Relaxed structures: ZnWO4

In ZnWO4, one W atom in 4 was replaced by V or Nb. All runs used one cell of 24 atoms, in which the atoms and the lattice relaxed.

V substituting for W in ZnWO4 (P2/c), 1 in 4, spin-polarized, relaxed in PBE (VASP):
24
Lattice="-4.6173 0 -4.9263 4.7732 0 -4.9775 4.6953 -5.8 -0.0256" pbc="T T T"
Zn 2.484 -3.926 -8.679
W 0.127 -1.022 -8.593
O 1.353 -2.177 -7.897
O 5.782 -5.169 -7.761
O -0.926 -0.641 -7.087
O 3.64 -3.663 -6.95
V 4.793 -4.695 -6.216
Zn 2.499 -1.874 -6.201
O 5.945 -3.663 -5.481
O 1.305 -3.642 -5.439
O 1.121 -0.641 -5.293
O -3.604 -0.596 -5.229
O 3.803 -5.169 -4.67
O 8.44 -5.18 -4.673
O -1.158 -2.177 -4.483
O 3.567 -2.149 -4.482
W 0.068 -1.022 -3.786
Zn 2.406 -3.978 -3.727
O 1.245 -2.149 -2.971
O 5.763 -5.18 -2.831
O -0.974 -0.596 -2.173
O 3.507 -3.642 -2.015
W 4.715 -4.774 -1.264
Zn 2.313 -1.874 -1.252

Nb substituting for W in ZnWO4 (P2/c), 1 in 4, spin-polarized, relaxed in PBE (VASP):
24
Lattice="-4.6607 0 -4.9767 4.8032 0 -5.0144 4.7319 -5.8268 -0.0189" pbc="T T T"
Zn 2.491 -3.933 -8.752
W 0.112 -1.034 -8.713
O 1.321 -2.16 -7.966
O 5.848 -5.217 -7.881
O -0.943 -0.646 -7.179
O 3.554 -3.606 -7.064
Nb 4.821 -4.721 -6.263
Zn 2.49 -1.903 -6.26
O 1.287 -3.67 -5.478
O 6.088 -3.606 -5.463
O -3.657 -0.62 -5.299
O 1.121 -0.646 -5.31
O 8.503 -5.21 -4.717
O 3.794 -5.217 -4.645
O -1.143 -2.16 -4.523
O 3.586 -2.178 -4.526
Zn 2.419 -3.983 -3.756
W 0.066 -1.034 -3.776
O 1.252 -2.178 -2.986
O 5.799 -5.21 -2.833
O -0.968 -0.62 -2.175
O 3.552 -3.67 -2.035
W 4.75 -4.796 -1.268
Zn 2.349 -1.903 -1.252
